Th2Tl2Au2SeS5 (Amm2)

This crystal was derived from ThTlCuSe3 (Cmcm) by replacing Cu by Au, then replacing 83.3% of the Se by S in an ordered pattern.

PBEsol: plane-wave DFT (VASP), gave the structure
HSE06: hybrid DFT (VASP), at the PBEsol geometry
r2SCAN: meta-GGA DFT (VASP), at the PBEsol geometry

Computing times, on virtual CPUs of a shared Intel Xeon server
Method | k-points | One run
PBEsol (VASP) | 6×6×2 | 4 min on 2 CPUs
r2SCAN (VASP) | 6×6×2 | 9 min on 2 CPUs
PBE0 (VASP) | 3×3×1 | 4.1 min on 6 CPUs
HSE06 (VASP) | 3×3×1 | 4.8 min on 6 CPUs
One run is the wall time to compute the 12-atom cell from scratch, at fixed geometry with those k-points, plus any analysis of its bands, orbitals and charges, which differs between methods.

Spin-orbit coupling is left out of the properties listed below, though the crystal holds Th and Tl. The formation energy's elemental references include the S8 molecule. Optical values are for the mean permittivity over polarisations, from direct transitions, broadened by 0.1 eV or more, and lack excitons, local fields and phonons. They have a k-mesh of their own (8×8×4), which can leave them a few per cent off. For HSE06 they come from the transitions of PBEsol, all moved by the difference between the direct gaps, which can jump by a few tenths of an eV where that gap changes its k-point or its bands. The onset of absorption is not the band gap. In tests on known crystals, it was typically 23% too low in PBEsol and 8% too low in r2SCAN, but 9% too high with the hybrid HSE06. In tests on transparent crystals, the index at 589 nm was typically 11% too high in PBEsol and 6% too high in r2SCAN, and 3 or 4% off with the hybrid HSE06.

The crystal is orthorhombic (Amm2). Its primitive cell in POSCAR format:
Th2Tl2Au2SeS5
1.0
2.06 -6.8819 0
2.06 6.8819 0
0 0 10.6194
Au S Se Tl Th
2 5 1 2 2
Direct
0.4546 0.5454 0.25
0.5475 0.4525 0.75
0.0724 0.9276 0.25
0.6332 0.3668 0.547
0.3702 0.6298 0.451
0.3702 0.6298 0.049
0.6332 0.3668 0.953
0.9216 0.0784 0.75
0.7494 0.2506 0.25
0.2432 0.7568 0.75
0.0023 0.9977 0.0039
0.0023 0.9977 0.4961

Band gap (eV): PBEsol gives 1.49, HSE06 gives 2.20, r2SCAN gives 1.86
Formation energy (eV/atom): PBEsol gives −1.082
Volume per atom (Å³): PBEsol gives 25.09
Onset of strong absorption (10 per μm), in eV: PBEsol gives 2.16, HSE06 gives 2.94, r2SCAN gives 2.49
Reflectance at 589 nm (%): PBEsol gives 36.1, HSE06 gives 27.6, r2SCAN gives 30.0
Refractive index at 589 nm: PBEsol gives 3.97, HSE06 gives 3.21, r2SCAN gives 3.42

In PBEsol the gap is indirect. PBE0 typically makes a semiconductor's gap 0.5 eV too wide. The hybrid PBE0 in the program VASP disagrees on the band gap, giving 2.78 eV.